Relaxed structures: PtSn4

Films of PtSn4 with (110) faces were cut to different thicknesses. Each has the bulk's composition, and bare surfaces. The in-plane lattice was held at the bulk's, and all atoms relaxed.

The (110) surface of PtSn4 (Ccce), 5.6 Å film, relaxed in r2SCAN (VASP):
10
Lattice="6.4611 0 0 0 6.5814 0 0 0 18.1337" pbc="T T F"
Sn 4.884 5.13 6.731
Sn 1.231 1.695 7.653
Sn 1.297 5.19 7.747
Pt 3.298 3.394 8.035
Sn 4.364 0.989 8.434
Sn 5.328 4.205 9.699
Pt 6.394 1.8 10.099
Sn 1.934 0.005 10.387
Sn 2 3.499 10.481
Sn 4.808 0.064 11.402

The (110) surface of PtSn4 (Ccce), 8.4 Å film, relaxed in r2SCAN (VASP):
15
Lattice="6.4611 0 0 0 6.5814 0 0 0 20.9298" pbc="T T F"
Sn 4.686 5.13 6.776
Sn 1.157 5.152 7.622
Sn 0.979 1.593 7.787
Pt 3.06 3.29 8.038
Sn 4.419 1.033 8.469
Sn 5.258 4.042 9.49
Sn 2.014 0.023 10.39
Pt 6.375 1.8 10.465
Sn 2.014 3.577 10.54
Sn 5.258 6.141 11.44
Sn 4.419 2.568 12.461
Pt 3.06 0.311 12.892
Sn 0.979 2.008 13.142
Sn 1.157 5.03 13.308
Sn 4.686 5.052 14.154

The (110) surface of PtSn4 (Ccce), 11.2 Å film, relaxed in r2SCAN (VASP):
20
Lattice="6.4611 0 0 0 6.5814 0 0 0 23.7259" pbc="T T F"
Sn 4.928 5.081 6.683
Sn 1.428 4.977 7.338
Sn 1.403 1.356 7.979
Pt 3.376 3.228 7.967
Sn 4.664 0.931 8.517
Sn 5.594 4.045 9.397
Sn 2.158 3.569 10.347
Pt 0.057 1.714 10.499
Sn 2.229 6.518 10.6
Sn 5.322 6.08 11.536
Sn 4.37 2.508 12.19
Sn 1.002 2.071 13.126
Pt 3.173 0.293 13.227
Sn 1.072 5.02 13.379
Sn 4.098 4.544 14.329
Sn 5.028 1.076 15.209
Sn 1.827 0.651 15.747
Pt 6.315 5.36 15.759
Sn 1.803 3.611 16.388
Sn 4.764 3.508 17.043
